Crystal record: Si3CSn2 (I-4m2)

Si3CSn2 was modelled from Si3GeSn2 (I-4m2; itself made from Si by substitution) by replacing Ge by C.

Method
We optimised the atoms and lattice with plane-wave PBEsol in VASP, keeping the symmetry. For comparison we relaxed it with the machine-learned potential PET-OMAD-S.

Computing times, on virtual CPUs of a shared server
Method | k-points | One run
PBEsol (VASP) | 9×9×9 | 1.8 min on 1 CPU
PET-OMAD-S | n/a | under 1 s on 1 CPU
One run is the wall time to compute the 6-atom cell from scratch, at fixed geometry with those k-points, plus any analysis of its bands, orbitals and charges, which differs between methods.

The density of states is a broadened average over interpolated bands, and can be 20% or more from the value at the Fermi level itself. The formation energy's elemental references include diamond-cubic C.

Properties
Formation energy (eV/atom): PBEsol gives 0.547, PET-OMAD-S gives 0.501
Volume per atom (Å³): PBEsol gives 20.08, PET-OMAD-S gives 20.07
Density of states within 0.4 eV of E_F (states/eV per atom): PBEsol gives 0.36

It has no band gap in PBEsol.

Stability
At 0 K, PET-OMAD-S finds it unstable against strain. In PBEsol it is unstable against its elements.

Structure
The crystal is tetragonal (I-4m2). Its primitive cell in JSON:
{"lattice_angstrom": [[0.0, -3.7563, 0.0], [-3.7563, 0.0, 0.0], [1.8781, -1.8781, -8.5378]], "species": ["Si", "Si", "Si", "C", "Sn", "Sn"], "fractional": [[0.75, 0.75, 0.5], [0.05, 0.45, 0.9], [0.45, 0.05, 0.1], [0.5, 0.5, 0.0], [0.8477, 0.1523, 0.3047], [0.1523, 0.8477, 0.6953]]}